Relaxed structures: SrCa2Au

In SrCa2Au, one Au atom in 8 was replaced by Li or Ni. All runs used one cell of 32 atoms, in which the atoms and the lattice relaxed.

SrCa2Au (P4/mmm), relaxed in r2SCAN:
{"group": "P4/mmm", "cell": {"a": 3.74, "c": 9.966}, "sites": [["Au", "1b", 0, 0, 0.5], ["Ca", "2h", 0.5, 0.5, 0.3297], ["Sr", "1a", 0, 0, 0]]}

SrCa2Au (P4/mmm), relaxed in PBEsol:
{"group": "P4/mmm", "cell": {"a": 3.701, "c": 9.716}, "sites": [["Au", "1b", 0, 0, 0.5], ["Ca", "2h", 0.5, 0.5, 0.3276], ["Sr", "1a", 0, 0, 0]]}

SrCa2Au (P4/mmm), relaxed in HSE06:
{"group": "P4/mmm", "cell": {"a": 3.793, "c": 9.986}, "sites": [["Au", "1b", 0, 0, 0.5], ["Ca", "2h", 0.5, 0.5, 0.3279], ["Sr", "1a", 0, 0, 0]]}

SrCa2Au (P4/mmm), relaxed in HISS:
{"group": "P4/mmm", "cell": {"a": 3.81, "c": 10.044}, "sites": [["Au", "1b", 0, 0, 0.5], ["Ca", "2h", 0.5, 0.5, 0.3283], ["Sr", "1a", 0, 0, 0]]}

Li substituting for Au in SrCa2Au (P4/mmm), 1 in 8, relaxed in r2SCAN:
{"group": "I4/mmm", "cell": {"a": 10.64, "c": 19.983}, "sites": [["Au", "2b", 0, 0, 0.5], ["Au", "4c", 0, 0.5, 0], ["Au", "8h", 0.2408, 0.2408, 0], ["Ca", "16n", 0, 0.2466, 0.4157], ["Ca", "16n", 0, 0.2625, 0.0879], ["Li", "2a", 0, 0, 0], ["Sr", "4d", 0, 0.5, 0.25], ["Sr", "4e", 0, 0, 0.247], ["Sr", "8f", 0.25, 0.25, 0.25]]}

Li substituting for Au in SrCa2Au (P4/mmm), 1 in 8, relaxed in PBEsol:
{"group": "I4/mmm", "cell": {"a": 10.521, "c": 19.474}, "sites": [["Au", "2b", 0, 0, 0.5], ["Au", "4c", 0, 0.5, 0], ["Au", "8h", 0.2413, 0.2413, 0], ["Ca", "16n", 0, 0.2471, 0.4146], ["Ca", "16n", 0, 0.2617, 0.0889], ["Li", "2a", 0, 0, 0], ["Sr", "4d", 0, 0.5, 0.25], ["Sr", "4e", 0, 0, 0.2472], ["Sr", "8f", 0.25, 0.25, 0.25]]}

Li substituting for Au in SrCa2Au (P4/mmm), 1 in 8, relaxed in HSE06:
{"group": "I4/mmm", "cell": {"a": 10.795, "c": 20.017}, "sites": [["Au", "2b", 0, 0, 0.5], ["Au", "4c", 0, 0.5, 0], ["Au", "8h", 0.2398, 0.2398, 0], ["Ca", "16n", 0, 0.2466, 0.4147], ["Ca", "16n", 0, 0.2619, 0.0886], ["Li", "2a", 0, 0, 0], ["Sr", "4d", 0, 0.5, 0.25], ["Sr", "4e", 0, 0, 0.2473], ["Sr", "8f", 0.25, 0.25, 0.25]]}

Li substituting for Au in SrCa2Au (P4/mmm), 1 in 8, relaxed in HISS:
{"group": "I4/mmm", "cell": {"a": 10.85, "c": 20.126}, "sites": [["Au", "2b", 0, 0, 0.5], ["Au", "4c", 0, 0.5, 0], ["Au", "8h", 0.2394, 0.2394, 0], ["Ca", "16n", 0, 0.2466, 0.4149], ["Ca", "16n", 0, 0.262, 0.0885], ["Li", "2a", 0, 0, 0], ["Sr", "4d", 0, 0.5, 0.25], ["Sr", "4e", 0, 0, 0.2472], ["Sr", "8f", 0.25, 0.25, 0.25]]}

Ni substituting for Au in SrCa2Au (P4/mmm), 1 in 8, relaxed in r2SCAN:
{"group": "I4/mmm", "cell": {"a": 10.529, "c": 19.95}, "sites": [["Au", "2b", 0, 0, 0.5], ["Au", "4c", 0, 0.5, 0], ["Au", "8h", 0.2479, 0.2479, 0], ["Ca", "16n", 0, 0.245, 0.0845], ["Ca", "16n", 0, 0.2509, 0.4146], ["Ni", "2a", 0, 0, 0], ["Sr", "4d", 0, 0.5, 0.25], ["Sr", "4e", 0, 0, 0.2505], ["Sr", "8f", 0.25, 0.25, 0.25]]}

Ni substituting for Au in SrCa2Au (P4/mmm), 1 in 8, relaxed in PBEsol:
{"group": "I4/mmm", "cell": {"a": 10.422, "c": 19.417}, "sites": [["Au", "2b", 0, 0, 0.5], ["Au", "4c", 0, 0.5, 0], ["Au", "8h", 0.2486, 0.2486, 0], ["Ca", "16n", 0, 0.2446, 0.0854], ["Ca", "16n", 0, 0.251, 0.4135], ["Ni", "2a", 0, 0, 0], ["Sr", "4d", 0, 0.5, 0.25], ["Sr", "4e", 0, 0, 0.2506], ["Sr", "8f", 0.25, 0.25, 0.25]]}

Ni substituting for Au in SrCa2Au (P4/mmm), 1 in 8, relaxed in HSE06:
{"group": "I4/mmm", "cell": {"a": 10.669, "c": 20.011}, "sites": [["Au", "2b", 0, 0, 0.5], ["Au", "4c", 0, 0.5, 0], ["Au", "8h", 0.2481, 0.2481, 0], ["Ca", "16n", 0, 0.2449, 0.0853], ["Ca", "16n", 0, 0.2508, 0.4137], ["Ni", "2a", 0, 0, 0], ["Sr", "4d", 0, 0.5, 0.25], ["Sr", "4e", 0, 0, 0.2506], ["Sr", "8f", 0.25, 0.25, 0.25]]}

Ni substituting for Au in SrCa2Au (P4/mmm), 1 in 8, relaxed in HISS:
{"group": "I4/mmm", "cell": {"a": 10.714, "c": 20.13}, "sites": [["Au", "2b", 0, 0, 0.5], ["Au", "4c", 0, 0.5, 0], ["Au", "8h", 0.248, 0.248, 0], ["Ca", "16n", 0, 0.2449, 0.0851], ["Ca", "16n", 0, 0.2508, 0.4139], ["Ni", "2a", 0, 0, 0], ["Sr", "4d", 0, 0.5, 0.25], ["Sr", "4e", 0, 0, 0.2507], ["Sr", "8f", 0.25, 0.25, 0.25]]}
